Computed properties of Au2AgInSb (P3m1)

The starting structure is that of Au3In2 (P-3m1), with 1/2 of the In replaced by Ag and 1/3 of the Au replaced by Sb in one ordered arrangement.

Method
r2SCAN: meta-GGA DFT (our DFT code), gave the structure
HSE06: hybrid DFT (our DFT code), relaxed for itself

Computing times, on virtual CPUs of a shared AMD EPYC server
Method | k-points | One run
r2SCAN (our DFT code) | 9×9×5 | 54 s on 1 CPU
r2SCAN (VASP) | 9×9×5 | not given
r2SCAN+SOC (our DFT code) | 9×9×5 | 1.7 min on 1 CPU
HSE06 (our DFT code) | 7×7×4 | 1.7 min on 2 CPUs
One run is the wall time to compute the 5-atom cell from scratch, at fixed geometry with those k-points, plus any analysis of its bands, orbitals and charges, which differs between methods.

The plasma energy is the unscreened one, from the bands' slopes on the Fermi surface, which was sampled on a fine grid of its own, and not on the k-mesh. It is not the plasmon's energy, which is shifted by transitions between bands. Among metals that have been measured, Drude fits to optical data mostly come within 10% of such values for simple and noble metals. They are up to about 40% lower for transition metals and their compounds, and lower still for strongly correlated ones. The mean over directions is a root mean square. Spin-orbit coupling can matter with Au: in tests on metals with 5d elements, it lowered the plasma energy by 5% typically and 17% at most. The product ρλ of resistivity and mean free path follows from the Fermi surface alone, which was sampled on a fine grid of its own, and not on the k-mesh. It assumes one mean free path λ for all electrons, and gives neither ρ nor λ by itself. The smaller it is, the less resistivity a thin film's or wire's surfaces add. As a guide to real films it is rough: among metals that have been measured, fits to resistivity against thickness match it for some, and are larger for most, at times tenfold. The mean over directions is a harmonic one. Spin-orbit coupling can matter with Au: in tests on W and Pt, it raised ρλ by 10 to 25%. HSE06 tends to make a metal's bands too wide and its moments too large, so a GGA is often nearer to measurement.

Properties
Property | r2SCAN | HSE06
Formation energy (eV/atom) | −0.046 | −0.034
Volume per atom (Å³) | 22.54 | 22.62
Drude plasma energy (mean over directions), in eV | 6.24 | n/a
Resistivity times mean free path, ρλ (mean over directions), in 10⁻¹⁶ Ω m² | 12.6 | n/a

It has no band gap in r2SCAN. It has none in HSE06 either. SG4 in the program VASP has no result, as it relaxes the crystal to another structure. Local-orbital PBEsol in the program SIESTA has no result, as it relaxes the crystal to another structure.

Stability
At 0 K, PBEsol in our DFT code finds an imaginary vibration in a supercell of 160 atoms, which may only come from too few k-points.

Structure
Trigonal, P3m1 (No. 156), with a = 4.312 Å, c = 6.999 Å
Ag 1b (1/3, 2/3, 0.386)
In 1a (0, 0, 0.610)
Sb 1c (2/3, 1/3, 0.007)
Au 1b (1/3, 2/3, 0.796), 1a (0, 0, 0.201)